Relaxed structures: TiMoPtAl5

In TiMoPtAl5, every Mo atom was replaced by Nb, Ta or W. Each began in the structure of TiMoPtAl5, and the atoms and the lattice relaxed within its symmetry.

TiMoPtAl5 (Pmm2), relaxed in PBEsol (our DFT code):
{"group": "Pmm2", "cell": {"a": 3.653, "b": 3.848, "c": 8.532}, "sites": [["Al", "1a", 0, 0, 0.4829], ["Al", "1b", 0, 0.5, 0.7513], ["Al", "1c", 0.5, 0, 0.2433], ["Al", "1c", 0.5, 0, 0.7513], ["Al", "1d", 0.5, 0.5, 0.0194], ["Mo", "1a", 0, 0, 0.9915], ["Pt", "1b", 0, 0.5, 0.2575], ["Ti", "1d", 0.5, 0.5, 0.5028]]}

TiMoPtAl5 (Pmm2), relaxed in AM05 (VASP):
{"group": "Pmm2", "cell": {"a": 3.652, "b": 3.846, "c": 8.511}, "sites": [["Al", "1a", 0, 0, 0.4834], ["Al", "1b", 0, 0.5, 0.7514], ["Al", "1c", 0.5, 0, 0.2436], ["Al", "1c", 0.5, 0, 0.7514], ["Al", "1d", 0.5, 0.5, 0.0188], ["Mo", "1a", 0, 0, 0.9921], ["Pt", "1b", 0, 0.5, 0.2571], ["Ti", "1d", 0.5, 0.5, 0.5023]]}

TiMoPtAl5 (Pmm2), relaxed in r2SCAN+rVV10 (our DFT code):
{"group": "Pmm2", "cell": {"a": 3.666, "b": 3.843, "c": 8.528}, "sites": [["Al", "1a", 0, 0, 0.4835], ["Al", "1b", 0, 0.5, 0.7509], ["Al", "1c", 0.5, 0, 0.2431], ["Al", "1c", 0.5, 0, 0.7509], ["Al", "1d", 0.5, 0.5, 0.0194], ["Mo", "1a", 0, 0, 0.9911], ["Pt", "1b", 0, 0.5, 0.2588], ["Ti", "1d", 0.5, 0.5, 0.5023]]}

TiMoPtAl5 (Pmm2), relaxed in HSE06 (our DFT code):
{"group": "Pmm2", "cell": {"a": 3.653, "b": 3.847, "c": 8.576}, "sites": [["Al", "1a", 0, 0, 0.4806], ["Al", "1b", 0, 0.5, 0.7506], ["Al", "1c", 0.5, 0, 0.242], ["Al", "1c", 0.5, 0, 0.7521], ["Al", "1d", 0.5, 0.5, 0.0214], ["Mo", "1a", 0, 0, 0.9906], ["Pt", "1b", 0, 0.5, 0.2592], ["Ti", "1d", 0.5, 0.5, 0.5035]]}

TiMoPtAl5 (Pmm2), relaxed in HISS (our DFT code):
{"group": "Pmm2", "cell": {"a": 3.639, "b": 3.837, "c": 8.553}, "sites": [["Al", "1a", 0, 0, 0.4814], ["Al", "1b", 0, 0.5, 0.7504], ["Al", "1c", 0.5, 0, 0.241], ["Al", "1c", 0.5, 0, 0.7521], ["Al", "1d", 0.5, 0.5, 0.0212], ["Mo", "1a", 0, 0, 0.9905], ["Pt", "1b", 0, 0.5, 0.2601], ["Ti", "1d", 0.5, 0.5, 0.5033]]}

TiNbPtAl5 (Pmm2), relaxed in PBEsol (our DFT code):
{"group": "Pmm2", "cell": {"a": 3.769, "b": 3.835, "c": 8.57}, "sites": [["Al", "1a", 0, 0, 0.4845], ["Al", "1b", 0, 0.5, 0.7483], ["Al", "1c", 0.5, 0, 0.2468], ["Al", "1c", 0.5, 0, 0.7457], ["Al", "1d", 0.5, 0.5, 0.0203], ["Nb", "1a", 0, 0, 0.9952], ["Pt", "1b", 0, 0.5, 0.2633], ["Ti", "1d", 0.5, 0.5, 0.4959]]}

TiNbPtAl5 (Pmm2), relaxed in AM05 (VASP):
{"group": "Pmm2", "cell": {"a": 3.767, "b": 3.831, "c": 8.552}, "sites": [["Al", "1a", 0, 0, 0.485], ["Al", "1b", 0, 0.5, 0.7483], ["Al", "1c", 0.5, 0, 0.247], ["Al", "1c", 0.5, 0, 0.746], ["Al", "1d", 0.5, 0.5, 0.0196], ["Nb", "1a", 0, 0, 0.9955], ["Pt", "1b", 0, 0.5, 0.2629], ["Ti", "1d", 0.5, 0.5, 0.4956]]}

TiNbPtAl5 (Pmm2), relaxed in r2SCAN+rVV10 (our DFT code):
{"group": "Pmm2", "cell": {"a": 3.772, "b": 3.837, "c": 8.584}, "sites": [["Al", "1a", 0, 0, 0.4849], ["Al", "1b", 0, 0.5, 0.7478], ["Al", "1c", 0.5, 0, 0.2467], ["Al", "1c", 0.5, 0, 0.7456], ["Al", "1d", 0.5, 0.5, 0.0204], ["Nb", "1a", 0, 0, 0.9947], ["Pt", "1b", 0, 0.5, 0.2637], ["Ti", "1d", 0.5, 0.5, 0.4962]]}

TiNbPtAl5 (Pmm2), relaxed in HSE06 (our DFT code):
{"group": "Pmm2", "cell": {"a": 3.77, "b": 3.84, "c": 8.616}, "sites": [["Al", "1a", 0, 0, 0.4833], ["Al", "1b", 0, 0.5, 0.749], ["Al", "1c", 0.5, 0, 0.2443], ["Al", "1c", 0.5, 0, 0.7469], ["Al", "1d", 0.5, 0.5, 0.0215], ["Nb", "1a", 0, 0, 0.994], ["Pt", "1b", 0, 0.5, 0.2652], ["Ti", "1d", 0.5, 0.5, 0.4958]]}

TiNbPtAl5 (Pmm2), relaxed in HISS (our DFT code):
{"group": "Pmm2", "cell": {"a": 3.758, "b": 3.829, "c": 8.597}, "sites": [["Al", "1a", 0, 0, 0.4833], ["Al", "1b", 0, 0.5, 0.7491], ["Al", "1c", 0.5, 0, 0.2437], ["Al", "1c", 0.5, 0, 0.7472], ["Al", "1d", 0.5, 0.5, 0.0213], ["Nb", "1a", 0, 0, 0.9941], ["Pt", "1b", 0, 0.5, 0.2653], ["Ti", "1d", 0.5, 0.5, 0.4961]]}

TiTaPtAl5 (Pmm2), relaxed in PBEsol (our DFT code):
{"group": "Pmm2", "cell": {"a": 3.777, "b": 3.83, "c": 8.546}, "sites": [["Al", "1a", 0, 0, 0.4839], ["Al", "1b", 0, 0.5, 0.7488], ["Al", "1c", 0.5, 0, 0.2476], ["Al", "1c", 0.5, 0, 0.7461], ["Al", "1d", 0.5, 0.5, 0.0206], ["Pt", "1b", 0, 0.5, 0.2612], ["Ta", "1a", 0, 0, 0.9953], ["Ti", "1d", 0.5, 0.5, 0.4966]]}

TiTaPtAl5 (Pmm2), relaxed in AM05 (VASP):
{"group": "Pmm2", "cell": {"a": 3.776, "b": 3.826, "c": 8.529}, "sites": [["Al", "1a", 0, 0, 0.4844], ["Al", "1b", 0, 0.5, 0.7488], ["Al", "1c", 0.5, 0, 0.2478], ["Al", "1c", 0.5, 0, 0.7464], ["Al", "1d", 0.5, 0.5, 0.0198], ["Pt", "1b", 0, 0.5, 0.2608], ["Ta", "1a", 0, 0, 0.9957], ["Ti", "1d", 0.5, 0.5, 0.4963]]}

TiTaPtAl5 (Pmm2), relaxed in r2SCAN+rVV10 (our DFT code):
{"group": "Pmm2", "cell": {"a": 3.778, "b": 3.83, "c": 8.554}, "sites": [["Al", "1a", 0, 0, 0.4842], ["Al", "1b", 0, 0.5, 0.7487], ["Al", "1c", 0.5, 0, 0.2473], ["Al", "1c", 0.5, 0, 0.7463], ["Al", "1d", 0.5, 0.5, 0.0203], ["Pt", "1b", 0, 0.5, 0.2613], ["Ta", "1a", 0, 0, 0.995], ["Ti", "1d", 0.5, 0.5, 0.4969]]}

TiTaPtAl5 (Pmm2), relaxed in HSE06 (our DFT code):
{"group": "Pmm2", "cell": {"a": 3.781, "b": 3.836, "c": 8.592}, "sites": [["Al", "1a", 0, 0, 0.4824], ["Al", "1b", 0, 0.5, 0.7495], ["Al", "1c", 0.5, 0, 0.2457], ["Al", "1c", 0.5, 0, 0.7464], ["Al", "1d", 0.5, 0.5, 0.0224], ["Pt", "1b", 0, 0.5, 0.263], ["Ta", "1a", 0, 0, 0.9943], ["Ti", "1d", 0.5, 0.5, 0.4963]]}

TiTaPtAl5 (Pmm2), relaxed in HISS (our DFT code):
{"group": "Pmm2", "cell": {"a": 3.77, "b": 3.822, "c": 8.572}, "sites": [["Al", "1a", 0, 0, 0.4824], ["Al", "1b", 0, 0.5, 0.7496], ["Al", "1c", 0.5, 0, 0.2452], ["Al", "1c", 0.5, 0, 0.7466], ["Al", "1d", 0.5, 0.5, 0.0223], ["Pt", "1b", 0, 0.5, 0.263], ["Ta", "1a", 0, 0, 0.9943], ["Ti", "1d", 0.5, 0.5, 0.4966]]}

TiWPtAl5 (Pmm2), relaxed in PBEsol (our DFT code):
{"group": "Pmm2", "cell": {"a": 3.682, "b": 3.832, "c": 8.509}, "sites": [["Al", "1a", 0, 0, 0.4823], ["Al", "1b", 0, 0.5, 0.7513], ["Al", "1c", 0.5, 0, 0.2447], ["Al", "1c", 0.5, 0, 0.7513], ["Al", "1d", 0.5, 0.5, 0.0196], ["Pt", "1b", 0, 0.5, 0.2561], ["Ti", "1d", 0.5, 0.5, 0.5028], ["W", "1a", 0, 0, 0.9918]]}

TiWPtAl5 (Pmm2), relaxed in AM05 (VASP):
{"group": "Pmm2", "cell": {"a": 3.68, "b": 3.831, "c": 8.488}, "sites": [["Al", "1a", 0, 0, 0.4828], ["Al", "1b", 0, 0.5, 0.7514], ["Al", "1c", 0.5, 0, 0.2449], ["Al", "1c", 0.5, 0, 0.7515], ["Al", "1d", 0.5, 0.5, 0.0189], ["Pt", "1b", 0, 0.5, 0.2557], ["Ti", "1d", 0.5, 0.5, 0.5024], ["W", "1a", 0, 0, 0.9925]]}

TiWPtAl5 (Pmm2), relaxed in r2SCAN+rVV10 (our DFT code):
{"group": "Pmm2", "cell": {"a": 3.687, "b": 3.831, "c": 8.505}, "sites": [["Al", "1a", 0, 0, 0.4828], ["Al", "1b", 0, 0.5, 0.7512], ["Al", "1c", 0.5, 0, 0.244], ["Al", "1c", 0.5, 0, 0.7513], ["Al", "1d", 0.5, 0.5, 0.0195], ["Pt", "1b", 0, 0.5, 0.2573], ["Ti", "1d", 0.5, 0.5, 0.5025], ["W", "1a", 0, 0, 0.9915]]}

TiWPtAl5 (Pmm2), relaxed in HSE06 (our DFT code):
{"group": "Pmm2", "cell": {"a": 3.691, "b": 3.824, "c": 8.549}, "sites": [["Al", "1a", 0, 0, 0.4799], ["Al", "1b", 0, 0.5, 0.7505], ["Al", "1c", 0.5, 0, 0.2438], ["Al", "1c", 0.5, 0, 0.7518], ["Al", "1d", 0.5, 0.5, 0.0216], ["Pt", "1b", 0, 0.5, 0.2577], ["Ti", "1d", 0.5, 0.5, 0.5035], ["W", "1a", 0, 0, 0.9912]]}

TiWPtAl5 (Pmm2), relaxed in HISS (our DFT code):
{"group": "Pmm2", "cell": {"a": 3.682, "b": 3.811, "c": 8.516}, "sites": [["Al", "1a", 0, 0, 0.4805], ["Al", "1b", 0, 0.5, 0.7503], ["Al", "1c", 0.5, 0, 0.2433], ["Al", "1c", 0.5, 0, 0.7518], ["Al", "1d", 0.5, 0.5, 0.0214], ["Pt", "1b", 0, 0.5, 0.2584], ["Ti", "1d", 0.5, 0.5, 0.503], ["W", "1a", 0, 0, 0.9914]]}
